Relaxed structures: Ca2CuAl3

Films of Ca2CuAl3 with (10-10) faces were cut to different thicknesses. Each has the bulk's composition, and bare surfaces. Indices refer to the conventional cell of the ordered crystal (P63/mmc). The in-plane lattice was held at the bulk's, and all atoms relaxed.

Ca2CuAl3 (P63/mmc), relaxed in PBEsol (GPAW):
{"group": "P6_3/mmc", "cell": {"a": 5.599, "c": 8.713}, "sites": [["Al", "6h", 0.1642, 0.3284, 0.75], ["Ca", "4f", "1/3", "2/3", 0.0612], ["Cu", "2a", 0, 0, 0]]}

The (10-10) surface of Ca2CuAl3 (P63/mmc), 4.8 Å film, relaxed in r2SCAN (VASP):
12
Lattice="5.6185 0 0 0 8.7724 0 0 0 16.2296" pbc="T T F"
Al 2.809 2.193 6.212
Ca 0 0.338 6.275
Ca 0 4.048 6.275
Al 1.467 6.579 7.694
Al 4.151 6.579 7.694
Cu 2.809 0 8.115
Cu 2.809 4.386 8.115
Al 1.467 2.193 8.535
Al 4.151 2.193 8.535
Ca 0 4.725 9.955
Al 2.809 6.579 10.017
Ca 0 8.434 9.955

The (10-10) surface of Ca2CuAl3 (P63/mmc), 4.8 Å film, relaxed in PBEsol (GPAW):
12
Lattice="5.5992 0 0 0 8.7126 0 0 0 16.2296" pbc="T T F"
Al 2.8 2.178 6.229
Ca 0 0.342 6.295
Ca 0 4.014 6.295
Al 1.449 6.534 7.67
Al 4.15 6.534 7.67
Cu 2.8 0 8.115
Cu 2.8 4.356 8.115
Al 1.449 2.178 8.559
Al 4.15 2.178 8.559
Ca 0 4.698 9.934
Ca 0 8.371 9.934
Al 2.8 6.534 10

The (10-10) surface of Ca2CuAl3 (P63/mmc), 9.7 Å film, relaxed in r2SCAN (VASP):
24
Lattice="5.6185 0 0 0 8.7724 0 0 0 21.0739" pbc="T T F"
Ca 0 0.442 6.33
Ca 0 3.944 6.33
Al 2.809 2.193 6.469
Al 1.473 6.579 7.4
Al 4.145 6.579 7.4
Cu 2.809 4.433 8.185
Cu 2.809 8.725 8.185
Al 1.422 2.193 8.767
Al 4.197 2.193 8.767
Ca 0 4.904 9.734
Ca 0 8.254 9.734
Al 2.809 6.579 9.788
Ca 2.809 0.518 11.34
Al 0 2.193 11.286
Ca 2.809 3.868 11.34
Al 1.388 6.579 12.307
Al 4.231 6.579 12.307
Cu 0 0.047 12.889
Cu 0 4.339 12.889
Al 1.336 2.193 13.674
Al 4.282 2.193 13.674
Al 0 6.579 14.605
Ca 2.809 4.829 14.744
Ca 2.809 8.33 14.744

The (10-10) surface of Ca2CuAl3 (P63/mmc), 9.7 Å film, relaxed in PBEsol (GPAW):
24
Lattice="5.5992 0 0 0 8.7126 0 0 0 21.0739" pbc="T T F"
Ca 0 0.441 6.358
Ca 0 3.915 6.358
Al 2.8 2.178 6.478
Al 1.458 6.534 7.401
Al 4.141 6.534 7.401
Cu 2.8 4.397 8.194
Cu 2.8 8.672 8.194
Al 1.414 2.178 8.785
Al 4.185 2.178 8.785
Ca 0 4.869 9.736
Ca 0 8.2 9.736
Al 2.8 6.534 9.791
Ca 2.8 0.513 11.338
Al 0 2.178 11.283
Ca 2.8 3.843 11.338
Al 1.385 6.534 12.289
Al 4.214 6.534 12.289
Cu 0 0.041 12.88
Cu 0 4.315 12.88
Al 1.342 2.178 13.673
Al 4.257 2.178 13.673
Al 0 6.534 14.595
Ca 2.8 4.798 14.716
Ca 2.8 8.271 14.716

The (10-10) surface of Ca2CuAl3 (P63/mmc), 14.5 Å film, relaxed in r2SCAN (VASP):
36
Lattice="5.6185 0 0 0 8.7724 0 0 0 25.9182" pbc="T T F"
Ca 0 0.44 6.314
Ca 0 3.946 6.314
Al 2.809 2.193 6.455
Al 1.477 6.579 7.397
Al 4.141 6.579 7.397
Cu 2.809 4.421 8.153
Cu 2.809 8.737 8.153
Al 1.421 2.193 8.756
Al 4.197 2.193 8.756
Ca 0 4.884 9.721
Ca 0 8.275 9.721
Al 2.809 6.579 9.767
Ca 2.809 0.561 11.338
Ca 2.809 3.825 11.338
Al 0 2.193 11.368
Al 1.38 6.579 12.165
Al 4.238 6.579 12.165
Cu 0 0 12.959
Cu 0 4.386 12.959
Al 1.38 2.193 13.753
Al 4.238 2.193 13.753
Ca 2.809 4.947 14.58
Al 0 6.579 14.55
Ca 2.809 8.211 14.58
Ca 0 0.497 16.197
Al 2.809 2.193 16.151
Ca 0 3.889 16.197
Al 1.421 6.579 17.162
Al 4.197 6.579 17.162
Cu 2.809 0.035 17.766
Cu 2.809 4.351 17.766
Al 1.477 2.193 18.522
Al 4.141 2.193 18.522
Al 2.809 6.579 19.464
Ca 0 4.826 19.605
Ca 0 8.332 19.605

The (10-10) surface of Ca2CuAl3 (P63/mmc), 14.5 Å film, relaxed in PBEsol (GPAW):
36
Lattice="5.5992 0 0 0 8.7126 0 0 0 25.9182" pbc="T T F"
Ca 0 0.439 6.354
Ca 0 3.917 6.354
Al 2.8 2.178 6.482
Al 1.462 6.534 7.405
Al 4.138 6.534 7.405
Cu 2.8 4.386 8.175
Cu 2.8 8.683 8.175
Al 1.412 2.178 8.789
Al 4.188 2.178 8.789
Ca 0 4.855 9.731
Ca 0 8.214 9.731
Al 2.8 6.534 9.776
Ca 2.8 0.552 11.343
Ca 2.8 3.805 11.343
Al 0 2.178 11.362
Al 1.376 6.534 12.171
Al 4.223 6.534 12.171
Cu 0 0 12.959
Cu 0 4.356 12.959
Al 1.376 2.178 13.748
Al 4.223 2.178 13.748
Ca 2.8 4.908 14.575
Al 0 6.534 14.556
Ca 2.8 8.161 14.575
Al 2.8 2.178 16.142
Ca 0 0.499 16.187
Ca 0 3.858 16.187
Al 1.412 6.534 17.129
Al 4.188 6.534 17.129
Cu 2.8 0.03 17.743
Cu 2.8 4.326 17.743
Al 1.462 2.178 18.513
Al 4.138 2.178 18.513
Al 2.8 6.534 19.437
Ca 0 4.796 19.564
Ca 0 8.273 19.564
